Trigonal HfZrS3Se from first principles

HfZrS3Se was derived from HfSnS3Se (P3m1; itself made from SnS2 by substitution) by replacing Sn by Zr.

PBE+D3(BJ): plane-wave DFT (VASP), gave the structure
HSE06@PBE: hybrid DFT (GPAW), at the PBE+D3(BJ) geometry

Computing times, on virtual CPUs of a shared server
Method | k-points | One run
PBE+D3(BJ) (VASP) | 12×12×3 | not given
HSE06@PBE (GPAW) | 7×7×2 | 6.4 min on 2 CPUs
One run is the wall time to compute the 6-atom cell from scratch, at fixed geometry with those k-points, plus any analysis of its bands, orbitals and charges, which differs between methods.

The formation energy's elemental references include the S8 molecule.

data_HfZrS3Se
_symmetry_space_group_name_H-M 'P3m1'
_symmetry_Int_Tables_number 156
_cell_length_a 3.644
_cell_length_b 3.644
_cell_length_c 11.634
_cell_angle_alpha 90
_cell_angle_beta 90
_cell_angle_gamma 120
loop_
_atom_site_label
_atom_site_fract_x
_atom_site_fract_y
_atom_site_fract_z
S1 0.6667 0.3333 0.123
S2 0.6667 0.3333 0.6298
S3 0 0 0.8726
Se1 0 0 0.3681
Zr1 0.3333 0.6667 0.9977
Hf1 0.3333 0.6667 0.5088

Hf has 3 S at 2.53 and 3 Se at 2.67 Å; Zr has 6 S at 2.56 Å.

Property | PBE+D3(BJ) | HSE06@PBE
Band gap (eV) | 0.40 | 1.28
Formation energy (eV/atom) | −1.590 | n/a
Volume per atom (Å³) | 22.30 | n/a
Harmonic-mean electron mass (m_e) | 0.598 | n/a
Harmonic-mean hole mass (m_e) | 0.29 | n/a

In PBE+D3(BJ) the gap is indirect; the valence edge is mainly Se p and S p; the conduction edge is mainly Zr d.